Relaxed structures: Sc2HfRu3

Films of Sc2HfRu3 with (101) faces were cut to different thicknesses. Each has the bulk's composition, and bare surfaces. Indices refer to the conventional cell of the ordered crystal (P4/mmm). On the cubic axes of the simpler crystal in which Sc and Hf aren't told apart, (101) is of the type {310}. The in-plane lattice was held at the bulk's, and all atoms relaxed.

The (101) surface of Sc2HfRu3 (P4/mmm), 6.0 Å film, relaxed in r2SCAN:
12
Lattice="10.1323 0 0 0 3.2055 0 0 0 18.0485" pbc="T T F"
Sc 5.877 0 6.611
Ru 0.915 1.603 6.692
Hf 9.161 0 7.52
Ru 4.153 1.603 7.501
Sc 2.064 0 8.453
Ru 7.115 1.603 8.48
Sc 5.022 0 9.595
Ru 10.103 1.603 9.569
Hf 8.058 0 10.529
Ru 2.933 1.603 10.547
Sc 1.21 0 11.438
Ru 6.171 1.603 11.356

The (101) surface of Sc2HfRu3 (P4/mmm), 6.0 Å film, relaxed in PBEsol:
12
Lattice="10.052 0 0 0 3.1818 0 0 0 18.0485" pbc="T T F"
Sc 5.828 0 6.61
Ru 0.926 1.591 6.724
Hf 9.086 0 7.524
Ru 4.121 1.591 7.512
Sc 2.055 0 8.468
Ru 7.055 1.591 8.484
Sc 4.975 0 9.581
Ru 10.027 1.591 9.565
Hf 7.996 0 10.524
Ru 2.909 1.591 10.536
Ru 6.104 1.591 11.324
Sc 1.202 0 11.439

The (101) surface of Sc2HfRu3 (P4/mmm), 9.1 Å film, relaxed in r2SCAN:
18
Lattice="10.1323 0 0 0 3.2055 0 0 0 21.0667" pbc="T T F"
Sc 5.824 0 6.636
Ru 0.938 1.603 6.703
Hf 9.154 0 7.471
Ru 4.047 1.603 7.533
Ru 7.093 1.603 8.447
Sc 2.037 0 8.507
Ru 10.072 1.603 9.488
Sc 5.043 0 9.577
Hf 8.102 0 10.533
Ru 3.036 1.603 10.533
Sc 1.028 0 11.489
Ru 6.131 1.603 11.579
Sc 4.035 0 12.56
Ru 9.11 1.603 12.619
Ru 2.024 1.603 13.533
Hf 7.05 0 13.596
Sc 0.247 0 14.43
Ru 5.133 1.603 14.363

The (101) surface of Sc2HfRu3 (P4/mmm), 9.1 Å film, relaxed in PBEsol:
18
Lattice="10.052 0 0 0 3.1818 0 0 0 21.0667" pbc="T T F"
Sc 5.775 0 6.644
Ru 0.944 1.591 6.742
Hf 9.077 0 7.478
Ru 4.032 1.591 7.564
Sc 2.032 0 8.523
Ru 7.036 1.591 8.463
Ru 9.998 1.591 9.491
Sc 5.008 0 9.585
Hf 8.038 0 10.533
Ru 3.012 1.591 10.533
Sc 1.015 0 11.482
Ru 6.077 1.591 11.576
Sc 3.991 0 12.544
Ru 9.039 1.591 12.604
Ru 1.991 1.591 13.503
Hf 6.998 0 13.589
Ru 5.079 1.591 14.325
Sc 0.248 0 14.422

The (101) surface of Sc2HfRu3 (P4/mmm), 12.1 Å film, relaxed in r2SCAN:
24
Lattice="10.1323 0 0 0 3.2055 0 0 0 24.0849" pbc="T T F"
Sc 5.831 0 6.639
Ru 0.981 1.603 6.696
Hf 9.179 0 7.451
Ru 4.014 1.603 7.523
Ru 7.083 1.603 8.41
Sc 2.031 0 8.529
Ru 10.065 1.603 9.474
Sc 5.031 0 9.571
Hf 8.09 0 10.501
Ru 3.049 1.603 10.554
Sc 1.027 0 11.523
Ru 6.11 1.603 11.57
Ru 9.078 1.603 12.515
Sc 4.029 0 12.562
Ru 2.007 1.603 13.531
Hf 7.098 0 13.584
Sc 0.025 0 14.514
Ru 5.123 1.603 14.61
Sc 3.025 0 15.556
Ru 8.106 1.603 15.675
Hf 6.009 0 16.634
Ru 1.042 1.603 16.562
Sc 9.357 0 17.446
Ru 4.075 1.603 17.389

The (101) surface of Sc2HfRu3 (P4/mmm), 12.1 Å film, relaxed in PBEsol:
24
Lattice="10.052 0 0 0 3.1818 0 0 0 24.0849" pbc="T T F"
Sc 5.773 0 6.66
Ru 0.998 1.591 6.753
Hf 9.106 0 7.468
Ru 3.986 1.591 7.563
Ru 7.026 1.591 8.431
Sc 2.025 0 8.568
Ru 9.989 1.591 9.491
Sc 4.997 0 9.589
Hf 8.025 0 10.508
Ru 3.029 1.591 10.57
Sc 1.018 0 11.525
Ru 6.058 1.591 11.574
Ru 9.01 1.591 12.511
Sc 3.998 0 12.56
Ru 1.987 1.591 13.515
Hf 7.043 0 13.577
Sc 0.019 0 14.496
Ru 5.078 1.591 14.594
Sc 2.99 0 15.517
Ru 8.041 1.591 15.654
Ru 1.03 1.591 16.522
Hf 5.962 0 16.617
Ru 4.018 1.591 17.331
Sc 9.295 0 17.425
